FeAuB8 (C2/m)

FeAuB8 was modelled from MnCuB8 (C2/m; itself made from MnB4 by substitution) by replacing Mn by Fe, then replacing Cu by Au.

PBEsol: plane-wave DFT (VASP), gave the structure
PET-OMat-S: machine-learned potential, relaxed for itself

Computing times, on virtual CPUs of a shared server
Method | k-points | One run
PBEsol (VASP) | 11×11×4 | not given
r2SCAN (GPAW) | 11×11×4 | 3.6 min on 8 CPUs
PET-OMat-S | n/a | under 1 s on 1 CPU
One run is the wall time to compute the 10-atom cell from scratch, at fixed geometry with those k-points, plus any analysis of its bands, orbitals and charges, which differs between methods.

An atom moved by 1.0 Å as the cell relaxed, so its bonds may not be those that it was built with. The cell's proportions changed by 63% as it relaxed. A machine-learned potential finds that this structure, once disturbed, distorts and gains at least 60 meV per atom. The density of states is a broadened average over interpolated bands, and can be 20% or more from the value at the Fermi level itself. The properties listed below are for a state without spin. A further run found that under PBEsol a magnetic state lies lower, so the missing moment comes from the set-up and isn't that functional's prediction.

The crystal is monoclinic (C2/m). Its primitive cell in extended XYZ format, in Å:
10
Lattice="3.2889 -1.4432 0.8683 3.2889 1.4432 0.8683 0.7655 0 8.8573" pbc="T T T"
B 1.992 0 7.236
B 2.774 0 8.799
B 4.258 0 7.863
B 1.497 0 5.7
B 3.085 0 2.731
B 5.846 0 4.894
B 5.351 0 3.358
B 4.57 0 1.795
Fe 0 0 0
Au 3.672 0 5.297

Property | PBEsol | PET-OMat-S
Formation energy (eV/atom) | 0.241 | 0.308
Volume per atom (Å³) | 8.22 | 8.41
Bulk modulus (GPa) | n/a | 186
Density of states at E_F (states/eV per atom) | 0.30 | n/a

It has no band gap in PBEsol, and the states at the Fermi level are mainly Fe d.

At 0 K, PET-OMat-S finds it unstable, with imaginary vibration in a supercell of 40 atoms (down to 99i cm⁻¹). In PBEsol it is unstable against its elements, as long as it has no moment.